Relaxed structures: CaLa2RuO6

In CaLa2RuO6, one Ca atom in 4 was replaced by Ag or Sn. All runs used one cell of 40 atoms, in which the atoms and the lattice relaxed.

CaLa2RuO6 (P21/c), spin-polarized, relaxed in r2SCAN:
{"group": "P2_1/c", "cell": {"a": 5.695, "b": 5.897, "c": 9.865, "beta": 124.33}, "sites": [["Ca", "2a", 0, 0, 0], ["La", "4e", 0.2669, 0.0606, 0.7516], ["O", "4e", 0.1579, 0.036, 0.2677], ["O", "4e", 0.2639, 0.681, 0.0504], ["O", "4e", 0.3821, 0.2138, 0.0628], ["Ru", "2d", 0.5, 0, 0.5]]}

CaLa2RuO6 (P21/c), spin-polarized, relaxed in PBEsol:
{"group": "P2_1/c", "cell": {"a": 5.631, "b": 5.882, "c": 9.769, "beta": 124.27}, "sites": [["Ca", "2a", 0, 0, 0], ["La", "4e", 0.2689, 0.0619, 0.7507], ["O", "4e", 0.1577, 0.0373, 0.2678], ["O", "4e", 0.2656, 0.6848, 0.0531], ["O", "4e", 0.3829, 0.2154, 0.062], ["Ru", "2d", 0.5, 0, 0.5]]}

CaLa2RuO6 (P21/c), spin-polarized, relaxed in r2SCAN+D3(BJ)-ATM:
{"group": "P2_1/c", "cell": {"a": 5.684, "b": 5.883, "c": 9.842, "beta": 124.36}, "sites": [["Ca", "2a", 0, 0, 0], ["La", "4e", 0.2669, 0.0607, 0.7517], ["O", "4e", 0.1581, 0.0351, 0.2675], ["O", "4e", 0.2634, 0.6812, 0.0503], ["O", "4e", 0.3816, 0.2135, 0.0623], ["Ru", "2d", 0.5, 0, 0.5]]}

Ag substituting for Ca in CaLa2RuO6 (P21/c), 1 in 4, spin-polarized, relaxed in r2SCAN:
{"group": "P-1", "cell": {"a": 8.189, "b": 8.246, "c": 9.896, "alpha": 113.7, "beta": 112.54, "gamma": 92.64}, "sites": [["Ag", "1f", 0.5, 0, 0.5], ["Ca", "1g", 0, 0.5, 0.5], ["Ca", "2i", 0.2536, 0.2509, 0.0016], ["La", "2i", 0.0906, 0.1484, 0.2525], ["La", "2i", 0.1068, 0.6747, 0.2544], ["La", "2i", 0.3946, 0.8349, 0.7442], ["La", "2i", 0.41, 0.3453, 0.7407], ["O", "2i", 0.0507, 0.8325, 0.0632], ["O", "2i", 0.0555, 0.5965, 0.7689], ["O", "2i", 0.086, 0.7951, 0.5542], ["O", "2i", 0.1537, 0.1869, 0.7347], ["O", "2i", 0.2063, 0.038, 0.4508], ["O", "2i", 0.2272, 0.5421, 0.0519], ["O", "2i", 0.2668, 0.9536, 0.9408], ["O", "2i", 0.2871, 0.4666, 0.5493], ["O", "2i", 0.3512, 0.3033, 0.2662], ["O", "2i", 0.4109, 0.6851, 0.4311], ["O", "2i", 0.4369, 0.8959, 0.2178], ["O", "2i", 0.4428, 0.6635, 0.9285], ["Ru", "1b", 0, 0, 0.5], ["Ru", "1h", 0.5, 0.5, 0.5], ["Ru", "2i", 0.2474, 0.7467, 0.9955]]}

Ag substituting for Ca in CaLa2RuO6 (P21/c), 1 in 4, spin-polarized, relaxed in PBEsol:
{"group": "P-1", "cell": {"a": 8.134, "b": 8.179, "c": 9.794, "alpha": 113.33, "beta": 112.39, "gamma": 93.21}, "sites": [["Ag", "1f", 0.5, 0, 0.5], ["Ca", "1g", 0, 0.5, 0.5], ["Ca", "2i", 0.2544, 0.2514, 0.0016], ["La", "2i", 0.0874, 0.1487, 0.251], ["La", "2i", 0.1079, 0.6763, 0.2536], ["La", "2i", 0.3951, 0.8359, 0.7448], ["La", "2i", 0.4127, 0.3441, 0.7395], ["O", "2i", 0.0506, 0.8331, 0.0628], ["O", "2i", 0.0526, 0.595, 0.7664], ["O", "2i", 0.085, 0.797, 0.5548], ["O", "2i", 0.1523, 0.1861, 0.7332], ["O", "2i", 0.2078, 0.0376, 0.4487], ["O", "2i", 0.2269, 0.541, 0.0521], ["O", "2i", 0.2673, 0.9548, 0.9404], ["O", "2i", 0.2875, 0.4672, 0.5474], ["O", "2i", 0.353, 0.3039, 0.2675], ["O", "2i", 0.4091, 0.6866, 0.4307], ["O", "2i", 0.4411, 0.6619, 0.9259], ["O", "2i", 0.4412, 0.8958, 0.2194], ["Ru", "1b", 0, 0, 0.5], ["Ru", "1h", 0.5, 0.5, 0.5], ["Ru", "2i", 0.2466, 0.7459, 0.9945]]}

Ag substituting for Ca in CaLa2RuO6 (P21/c), 1 in 4, spin-polarized, relaxed in r2SCAN+D3(BJ)-ATM:
{"group": "P-1", "cell": {"a": 8.175, "b": 8.226, "c": 9.875, "alpha": 113.7, "beta": 112.57, "gamma": 92.65}, "sites": [["Ag", "1f", 0.5, 0, 0.5], ["Ca", "1g", 0, 0.5, 0.5], ["Ca", "2i", 0.2536, 0.2509, 0.0015], ["La", "2i", 0.0907, 0.1485, 0.2521], ["La", "2i", 0.1067, 0.6746, 0.2541], ["La", "2i", 0.3948, 0.8351, 0.7445], ["La", "2i", 0.4102, 0.3454, 0.741], ["O", "2i", 0.05, 0.8326, 0.0624], ["O", "2i", 0.0558, 0.5961, 0.7684], ["O", "2i", 0.0859, 0.7952, 0.5542], ["O", "2i", 0.154, 0.1865, 0.7347], ["O", "2i", 0.2064, 0.0379, 0.4505], ["O", "2i", 0.2261, 0.5414, 0.0512], ["O", "2i", 0.2677, 0.9542, 0.9415], ["O", "2i", 0.2869, 0.4666, 0.5493], ["O", "2i", 0.351, 0.3039, 0.2659], ["O", "2i", 0.411, 0.6854, 0.4313], ["O", "2i", 0.4364, 0.8963, 0.2185], ["O", "2i", 0.4434, 0.6633, 0.9294], ["Ru", "1b", 0, 0, 0.5], ["Ru", "1h", 0.5, 0.5, 0.5], ["Ru", "2i", 0.2473, 0.7466, 0.9955]]}

Sn substituting for Ca in CaLa2RuO6 (P21/c), 1 in 4, spin-polarized, relaxed in r2SCAN:
{"group": "P-1", "cell": {"a": 8.147, "b": 8.216, "c": 9.807, "alpha": 112.73, "beta": 112.99, "gamma": 92.32}, "sites": [["Ca", "1g", 0, 0.5, 0.5], ["Ca", "2i", 0.2505, 0.251, 0.0015], ["La", "2i", 0.1422, 0.0918, 0.2493], ["La", "2i", 0.1646, 0.6017, 0.255], ["La", "2i", 0.3289, 0.894, 0.7478], ["La", "2i", 0.3509, 0.4079, 0.7476], ["O", "2i", 0.0186, 0.2114, 0.4434], ["O", "2i", 0.0463, 0.7257, 0.0565], ["O", "2i", 0.1018, 0.5668, 0.7724], ["O", "2i", 0.1701, 0.9566, 0.9471], ["O", "2i", 0.1868, 0.1549, 0.7361], ["O", "2i", 0.2285, 0.9209, 0.449], ["O", "2i", 0.2994, 0.5842, 0.5671], ["O", "2i", 0.3017, 0.349, 0.266], ["O", "2i", 0.3351, 0.546, 0.0645], ["O", "2i", 0.4112, 0.9465, 0.2537], ["O", "2i", 0.4595, 0.7813, 0.9579], ["O", "2i", 0.4733, 0.2661, 0.549], ["Ru", "1b", 0, 0, 0.5], ["Ru", "1h", 0.5, 0.5, 0.5], ["Ru", "2i", 0.2531, 0.7505, 0.0067], ["Sn", "1f", 0.5, 0, 0.5]]}

Sn substituting for Ca in CaLa2RuO6 (P21/c), 1 in 4, spin-polarized, relaxed in PBEsol:
{"group": "P-1", "cell": {"a": 8.115, "b": 8.13, "c": 9.709, "alpha": 112.87, "beta": 112.74, "gamma": 92.55}, "sites": [["Ca", "1g", 0, 0.5, 0.5], ["Ca", "2i", 0.2507, 0.2507, 0.0009], ["La", "2i", 0.1411, 0.0848, 0.2447], ["La", "2i", 0.161, 0.5982, 0.249], ["La", "2i", 0.3297, 0.8934, 0.7526], ["La", "2i", 0.3529, 0.4175, 0.7526], ["O", "2i", 0.0152, 0.2089, 0.4399], ["O", "2i", 0.039, 0.7217, 0.0547], ["O", "2i", 0.1014, 0.5681, 0.7709], ["O", "2i", 0.1693, 0.957, 0.9496], ["O", "2i", 0.1835, 0.155, 0.732], ["O", "2i", 0.2205, 0.9213, 0.4451], ["O", "2i", 0.3009, 0.5832, 0.5669], ["O", "2i", 0.3047, 0.3477, 0.2675], ["O", "2i", 0.3355, 0.546, 0.0619], ["O", "2i", 0.4142, 0.9483, 0.2535], ["O", "2i", 0.464, 0.7812, 0.9558], ["O", "2i", 0.479, 0.2732, 0.5542], ["Ru", "1b", 0, 0, 0.5], ["Ru", "1h", 0.5, 0.5, 0.5], ["Ru", "2i", 0.2534, 0.7513, 0.008], ["Sn", "1f", 0.5, 0, 0.5]]}

Sn substituting for Ca in CaLa2RuO6 (P21/c), 1 in 4, spin-polarized, relaxed in r2SCAN+D3(BJ)-ATM:
{"group": "P-1", "cell": {"a": 8.128, "b": 8.197, "c": 9.785, "alpha": 112.76, "beta": 112.98, "gamma": 92.31}, "sites": [["Ca", "1g", 0, 0.5, 0.5], ["Ca", "2i", 0.2506, 0.2511, 0.0016], ["La", "2i", 0.142, 0.0916, 0.2491], ["La", "2i", 0.1642, 0.6015, 0.255], ["La", "2i", 0.329, 0.8941, 0.748], ["La", "2i", 0.3509, 0.4082, 0.7478], ["O", "2i", 0.0188, 0.2117, 0.4436], ["O", "2i", 0.0458, 0.7252, 0.0562], ["O", "2i", 0.1016, 0.5675, 0.7721], ["O", "2i", 0.1702, 0.957, 0.9476], ["O", "2i", 0.1863, 0.1553, 0.7363], ["O", "2i", 0.2284, 0.921, 0.4491], ["O", "2i", 0.2992, 0.5843, 0.5668], ["O", "2i", 0.302, 0.3487, 0.2658], ["O", "2i", 0.3351, 0.5457, 0.064], ["O", "2i", 0.4114, 0.9459, 0.2535], ["O", "2i", 0.46, 0.7817, 0.9581], ["O", "2i", 0.4732, 0.2661, 0.5489], ["Ru", "1b", 0, 0, 0.5], ["Ru", "1h", 0.5, 0.5, 0.5], ["Ru", "2i", 0.2532, 0.7506, 0.0067], ["Sn", "1f", 0.5, 0, 0.5]]}
